Hg4Zn4S7Se (P3m1)

Hg4Zn4S7Se was modelled from Cd4Zn4S7Se (P3m1; itself made from ZnS by substitution) by replacing Cd by Hg.

Method
We optimised the atoms and lattice with plane-wave PBE in our DFT code, keeping the symmetry. We then ran the hybrid HSE06@PBE (GPAW) on the result. For comparison we relaxed it with the machine-learned potential PET-OMat-S.

Computing times, on virtual CPUs of a shared Intel Xeon (Granite Rapids) server
Method | k-points | One run
PBE (our DFT code) | 7×7×1 | 2.6 min on 1 CPU
r2SCAN+D3(BJ) (our DFT code) | 7×7×1 | 1.7 min on 1 CPU
HSE06@PBE (GPAW) | 4×4×1 | not given
PET-OMat-S | n/a | under 1 s on 1 CPU
One run is the wall time to compute the 16-atom cell from scratch, at fixed geometry with those k-points, plus any analysis of its bands, orbitals and charges, which differs between methods.

Spin-orbit coupling is left out of the properties listed below, though the crystal holds Hg. The formation energy's elemental references include the S8 molecule.

Structure
The crystal is trigonal (P3m1). Its primitive cell in fractional coordinates:
a, b, c = 4.049, 4.049, 26.856 Å; α, β, γ = 90°, 90°, 120°
S 0.6667 0.3333 0.0914
S 0 0 0.2255
S 0.6667 0.3333 0.3395
S 0 0 0.453
S 0.6667 0.3333 0.5863
S 0 0 0.72
S 0.6667 0.3333 0.8545
Zn 0.6667 0.3333 0.0041
Zn 0.6667 0.3333 0.2517
Zn 0 0 0.3655
Zn 0 0 0.8803
Se 0 0 0.9728
Hg 0 0 0.1301
Hg 0.6667 0.3333 0.4914
Hg 0 0 0.625
Hg 0.6667 0.3333 0.7589

Properties
Band gap (eV): PBE gives 0.15, HSE06@PBE gives 1.01
Formation energy (eV/atom): PBE gives −0.436, PET-OMat-S gives −0.425
Volume per atom (Å³): PBE gives 23.84, PET-OMat-S gives 23.91
Bulk modulus (GPa): PET-OMat-S gives 56

The PBE gap is so narrow that the bands may be crossed or inverted. The force field Stillinger-Weber disagrees on the bulk modulus, giving 81 GPa. r2SCAN+D3(BJ) in our DFT code disagrees on the formation energy, giving −0.588 eV/atom.

Stability
At 0 K, PET-OMat-S finds no imaginary vibration in a supercell of 64 atoms.